Relaxed structures: SnF2

In SnF2, a fraction x of the Sn atoms was replaced by Ge. Every composition used one cell of 12 atoms with 4 of these sites, and the atoms and the lattice relaxed.

SnF2 (P41212), relaxed in PBE:
{"group": "P4_12_12", "cell": {"a": 5.287, "c": 8.584}, "sites": [["F", "8b", 0.1431, 0.2625, 0.1682], ["Sn", "4a", 0.004, 0.004, 0]]}

GeF2 (P41212), relaxed in PBE:
{"group": "P4_12_12", "cell": {"a": 5.193, "c": 8.39}, "sites": [["F", "8b", 0.1416, 0.2765, 0.1531], ["Ge", "4a", 0.0335, 0.0335, 0]]}
